Relaxed structures: Pd2CuAl

In Pd2CuAl, every Pd atom was replaced by Zn, Rh or Au. Each began in the structure of Pd2CuAl, and the atoms and the lattice relaxed within its symmetry.

Pd2CuAl (Cmmm), relaxed in PBEsol:
{"group": "Cmmm", "cell": {"a": 5.598, "b": 6.717, "c": 2.861}, "sites": [["Al", "2d", 0, 0, 0.5], ["Cu", "2c", 0, 0.5, 0.5], ["Pd", "4e", 0.25, 0.25, 0]]}

Pd2CuAl (Cmmm), relaxed in r2SCAN+SOC:
{"group": "Cmmm", "cell": {"a": 5.649, "b": 6.698, "c": 2.88}, "sites": [["Al", "2d", 0, 0, 0.5], ["Cu", "2c", 0, 0.5, 0.5], ["Pd", "4e", 0.25, 0.25, 0]]}

Zn2CuAl (Cmmm), relaxed in PBEsol:
{"group": "Cmmm", "cell": {"a": 5.124, "b": 7.525, "c": 2.84}, "sites": [["Al", "2d", 0, 0, 0.5], ["Cu", "2c", 0, 0.5, 0.5], ["Zn", "4e", 0.25, 0.25, 0]]}

Zn2CuAl (Cmmm), relaxed in r2SCAN+SOC:
{"group": "Cmmm", "cell": {"a": 5.147, "b": 7.555, "c": 2.835}, "sites": [["Al", "2d", 0, 0, 0.5], ["Cu", "2c", 0, 0.5, 0.5], ["Zn", "4e", 0.25, 0.25, 0]]}

Au2CuAl (started in Cmmm), unstable to distortion according to a learned potential, relaxed in PBEsol (doubtful: it relaxed to a cell whose proportions differ from the given one's by over 8%):
{"group": "P4/mmm", "cell": {"a": 4.202, "c": 3.391}, "sites": [["Al", "1b", 0, 0, 0.5], ["Au", "2f", 0, 0.5, 0], ["Cu", "1d", 0.5, 0.5, 0.5]]}

Au2CuAl (started in Cmmm), unstable to distortion according to a learned potential, relaxed in r2SCAN+SOC:
{"group": "P4/mmm", "cell": {"a": 4.291, "c": 3.28}, "sites": [["Al", "1b", 0, 0, 0.5], ["Au", "2f", 0, 0.5, 0], ["Cu", "1d", 0.5, 0.5, 0.5]]}

Au2CuAl (Cmmm), held on the lattice of Pd2CuAl, relaxed in r2SCAN:
{"group": "Cmmm", "cell": {"a": 5.649, "b": 6.699, "c": 2.88}, "sites": [["Al", "2d", 0, 0, 0.5], ["Au", "4e", 0.25, 0.25, 0], ["Cu", "2c", 0, 0.5, 0.5]]}

Au2CuAl (Cmmm), held on the lattice of Pd2CuAl, relaxed in PBEsol:
{"group": "Cmmm", "cell": {"a": 5.598, "b": 6.716, "c": 2.861}, "sites": [["Al", "2d", 0, 0, 0.5], ["Au", "4e", 0.25, 0.25, 0], ["Cu", "2c", 0, 0.5, 0.5]]}

Au2CuAl (Cmmm), held on the lattice of Pd2CuAl, relaxed in r2SCAN+SOC:
{"group": "Cmmm", "cell": {"a": 5.649, "b": 6.698, "c": 2.88}, "sites": [["Al", "2d", 0, 0, 0.5], ["Au", "4e", 0.25, 0.25, 0], ["Cu", "2c", 0, 0.5, 0.5]]}
